Relaxed structures: In3ScO6

Biaxial strain was applied to In3ScO6 in the (0001) plane. Positive strain is tensile. The atoms and the rest of the lattice relaxed, so that the only stress is the imposed one.

In3ScO6 (R3), -1% biaxial strain in the (0001) plane, relaxed in PBE (VASP):
{"group": "R3", "cell": {"a": 5.468, "c": 14.858}, "sites": [["In", "3a", 0, 0, 0.1425], ["In", "3a", 0, 0, 0.6431], ["In", "3a", 0, 0, 0.8553], ["O", "9b", 0.0367, 0.3572, 0.4165], ["O", "9b", 0.0425, 0.6712, 0.9185], ["Sc", "3a", 0, 0, 0.3542]]}

In3ScO6 (R3), -2% biaxial strain in the (0001) plane, relaxed in PBE (VASP):
{"group": "R3", "cell": {"a": 5.413, "c": 15.01}, "sites": [["In", "3a", 0, 0, 0.1434], ["In", "3a", 0, 0, 0.6439], ["In", "3a", 0, 0, 0.8545], ["O", "9b", 0.0365, 0.3567, 0.4165], ["O", "9b", 0.0422, 0.6714, 0.9184], ["Sc", "3a", 0, 0, 0.3535]]}

In3ScO6 (R3), -3% biaxial strain in the (0001) plane, relaxed in PBE (VASP):
{"group": "R3", "cell": {"a": 5.358, "c": 15.166}, "sites": [["In", "3a", 0, 0, 0.1464], ["In", "3a", 0, 0, 0.3553], ["In", "3a", 0, 0, 0.8556], ["O", "9b", 0.0049, 0.7084, 0.7483], ["O", "9b", 0.0133, 0.3106, 0.2502], ["Sc", "3a", 0, 0, 0.6472]]}

In3ScO6 (R3), -3% biaxial strain in the (0001) plane, other dimensions held, relaxed in PBE (VASP):
{"group": "R3", "cell": {"a": 5.358, "c": 14.711}, "sites": [["In", "3a", 0, 0, 0.1448], ["In", "3a", 0, 0, 0.3569], ["In", "3a", 0, 0, 0.8576], ["O", "9b", 0.0048, 0.7095, 0.7482], ["O", "9b", 0.0134, 0.3094, 0.25], ["Sc", "3a", 0, 0, 0.646]]}
